Trigonal HgGeN2 from first principles

This crystal was modelled from CdGeN2 (P3m1; itself made from GaN by substitution) by replacing Cd by Hg.

How was it computed?
We optimised the atoms and lattice with plane-wave PBEsol in VASP, keeping the symmetry. For comparison we relaxed it with the machine-learned potential SevenNet-l3i5.

Computing times, on virtual CPUs of a shared server
Method | k-points | One run
PBEsol (VASP) | 12×12×6 | 2.3 min on 1 CPU
SevenNet-l3i5 | n/a | under 1 s on 1 CPU
One run is the wall time to compute the 4-atom cell from scratch, at fixed geometry with those k-points, plus any analysis of its bands, orbitals and charges, which differs between methods.

The density of states is a broadened average over interpolated bands, and can be 20% or more from the value at the Fermi level itself. The Fermi velocity is from interpolated bands, which at times puts it 10 to 20% too low.

Where are the atoms?
The crystal is trigonal (P3m1). Its primitive cell in POSCAR format:
HgGeN2
1.0
3.271 0 0
-1.6355 2.8327 0
0 0 5.9241
N Ge Hg
2 1 1
Direct
0 0 0.8151
0.6667 0.3333 0.3985
0 0 0.5183
0.6667 0.3333 0.0181

What is known of its stability?
At 0 K, SevenNet-l3i5 finds no imaginary vibration in a supercell of 16 atoms. In PBEsol it is unstable against its elements.

What does the calculation predict?
Property | PBEsol | SevenNet-l3i5
Formation energy (eV/atom) | 0.531 | 0.609
Volume per atom (Å³) | 13.72 | 14.14
Bulk modulus (GPa) | n/a | 129
Density of states at E_F (states/eV per atom) | 0.15 | n/a
Mean Fermi velocity (10⁵ m/s) | 1.7 | n/a

It has no band gap in PBEsol, and the states at the Fermi level are mainly N p.